Relaxed structures: Cd6SSe3Te2

The amount of Ga in Cd6SSe3Te2 was varied, by putting it in place of one Cd atom (site 6 of 6) in cells of 36 and 12 atoms. In each cell the atoms and the lattice relaxed.

Cd6SSe3Te2 (P3m1), relaxed in r2SCAN (VASP):
{"group": "P3m1", "cell": {"a": 4.41, "c": 21.62}, "sites": [["Cd", "1b", "1/3", "2/3", 0.0164], ["Cd", "1b", "1/3", "2/3", 0.3265], ["Cd", "1b", "1/3", "2/3", 0.6715], ["Cd", "1c", "2/3", "1/3", 0.165], ["Cd", "1c", "2/3", "1/3", 0.4885], ["Cd", "1c", "2/3", "1/3", 0.8331], ["S", "1b", "1/3", "2/3", 0.1341], ["Se", "1b", "1/3", "2/3", 0.4498], ["Se", "1b", "1/3", "2/3", 0.7944], ["Se", "1c", "2/3", "1/3", 0.2883], ["Te", "1c", "2/3", "1/3", 0.6198], ["Te", "1c", "2/3", "1/3", 0.9644]]}

Cd6SSe3Te2 (P3m1), relaxed in PBEsol (VASP):
{"group": "P3m1", "cell": {"a": 4.369, "c": 21.451}, "sites": [["Cd", "1b", "1/3", "2/3", 0.0165], ["Cd", "1b", "1/3", "2/3", 0.3265], ["Cd", "1b", "1/3", "2/3", 0.6717], ["Cd", "1c", "2/3", "1/3", 0.1647], ["Cd", "1c", "2/3", "1/3", 0.4886], ["Cd", "1c", "2/3", "1/3", 0.8333], ["S", "1b", "1/3", "2/3", 0.134], ["Se", "1b", "1/3", "2/3", 0.4498], ["Se", "1b", "1/3", "2/3", 0.7944], ["Se", "1c", "2/3", "1/3", 0.2881], ["Te", "1c", "2/3", "1/3", 0.6197], ["Te", "1c", "2/3", "1/3", 0.9643]]}

Ga substituting for Cd (site 6 of 6) in Cd6SSe3Te2 (P3m1), 5.56% Ga, relaxed in r2SCAN (VASP):
{"group": "P31m", "cell": {"a": 7.647, "c": 21.516}, "sites": [["Cd", "1a", 0, 0, 0.3271], ["Cd", "1a", 0, 0, 0.6701], ["Cd", "2b", "1/3", "2/3", 0.017], ["Cd", "2b", "1/3", "2/3", 0.3249], ["Cd", "2b", "1/3", "2/3", 0.6734], ["Cd", "3c", 0, 0.3309, 0.8323], ["Cd", "3c", 0, 0.3342, 0.1638], ["Cd", "3c", 0, 0.3346, 0.4882], ["Ga", "1a", 0, 0, 0.0166], ["S", "1a", 0, 0, 0.1267], ["S", "2b", "1/3", "2/3", 0.1342], ["Se", "1a", 0, 0, 0.4508], ["Se", "1a", 0, 0, 0.7944], ["Se", "2b", "1/3", "2/3", 0.4491], ["Se", "2b", "1/3", "2/3", 0.7976], ["Se", "3c", 0, 0.3314, 0.2872], ["Te", "3c", 0, 0.3216, 0.9669], ["Te", "3c", 0, 0.3354, 0.6207]]}

Ga substituting for Cd (site 6 of 6) in Cd6SSe3Te2 (P3m1), 5.56% Ga, relaxed in PBEsol (VASP):
{"group": "P31m", "cell": {"a": 7.583, "c": 21.319}, "sites": [["Cd", "1a", 0, 0, 0.3272], ["Cd", "1a", 0, 0, 0.6697], ["Cd", "2b", "1/3", "2/3", 0.0171], ["Cd", "2b", "1/3", "2/3", 0.3248], ["Cd", "2b", "1/3", "2/3", 0.6738], ["Cd", "3c", 0, 0.3304, 0.8321], ["Cd", "3c", 0, 0.3342, 0.1635], ["Cd", "3c", 0, 0.3349, 0.4883], ["Ga", "1a", 0, 0, 0.0165], ["S", "1a", 0, 0, 0.1269], ["S", "2b", "1/3", "2/3", 0.1343], ["Se", "1a", 0, 0, 0.4511], ["Se", "1a", 0, 0, 0.7941], ["Se", "2b", "1/3", "2/3", 0.4491], ["Se", "2b", "1/3", "2/3", 0.798], ["Se", "3c", 0, 0.3313, 0.2871], ["Te", "3c", 0, 0.3219, 0.9667], ["Te", "3c", 0, 0.336, 0.6208]]}

Ga substituting for Cd (site 6 of 6) in Cd6SSe3Te2 (P3m1), 16.7% Ga, relaxed in r2SCAN (VASP):
12
Lattice="4.4542 0 0 -2.2271 3.8575 0 0 0 20.9546" pbc="T T T"
Ga 0 2.572 0.298
S 0 2.572 2.637
Cd 2.227 1.286 3.267
Se 2.227 1.286 5.926
Cd 0 2.572 6.741
Se 0 2.572 9.409
Cd 2.227 1.286 10.204
Te 2.227 1.286 13.065
Cd 0 2.572 14.138
Se 0 2.572 16.819
Cd 2.227 1.286 17.549
Te 2.227 1.286 20.47

Ga substituting for Cd (site 6 of 6) in Cd6SSe3Te2 (P3m1), 16.7% Ga, relaxed in PBEsol (VASP):
12
Lattice="4.4177 0 0 -2.2089 3.8258 0 0 0 20.765" pbc="T T T"
Ga 0 2.551 0.306
S 0 2.551 2.636
Cd 2.209 1.275 3.228
Se 2.209 1.275 5.871
Cd 0 2.551 6.673
Se 0 2.551 9.322
Cd 2.209 1.275 10.11
Te 2.209 1.275 12.943
Cd 0 2.551 14.007
Se 0 2.551 16.665
Cd 2.209 1.275 17.393
Te 2.209 1.275 20.28
